Crystal record: K2HfMoO6 (P4/mmm)

K2HfMoO6 was built from K2ZrMoO6 (P4/mmm; itself made from KTaO3 by substitution) by replacing Zr by Hf.

r2SCAN: meta-GGA DFT (VASP), gave the structure
PET-OMat-S: machine-learned potential, relaxed for itself

Computing times, on virtual CPUs of a shared server
Method | k-points | One run
r2SCAN (VASP) | 9×9×4 | not given
r2SCAN (GPAW) | 9×9×4 | 4.2 min on 8 CPUs
revTPSS (VASP) | 9×9×4 | not given
PET-OMat-S | n/a | under 1 s on 1 CPU
One run is the wall time to compute the 10-atom cell from scratch, at fixed geometry with those k-points, plus any analysis of its bands, orbitals and charges, which differs between methods.

A machine-learned potential finds that this structure, once disturbed, distorts and gains at least 38 meV per atom. The density of states is a broadened average over interpolated bands, and can be 20% or more from the value at the Fermi level itself.

The crystal is tetragonal (P4/mmm). Its primitive cell in extended XYZ format, in Å:
10
Lattice="4.0182 0 0 0 4.0182 0 0 0 8.0643" pbc="T T T"
O 2.009 0 0
O 0 2.009 0
O 0 0 1.856
O 2.009 0 4.032
O 0 2.009 4.032
O 0 0 6.209
K 2.009 2.009 2.048
K 2.009 2.009 6.016
Hf 0 0 4.032
Mo 0 0 0

At 0 K, PET-OMat-S finds it unstable, with imaginary vibration at the zone centre (down to 271i cm⁻¹).

Method | Formation energy (eV/atom) | Volume per atom (Å³) | Bulk modulus (GPa) | Density of states at E_F (states/eV per atom)
r2SCAN | −2.655 | 13.02 | n/a | 0.11
PET-OMat-S | n/a | 13.39 | 146 | n/a

It has no band gap in r2SCAN, and the states at the Fermi level are mainly O p and Mo d.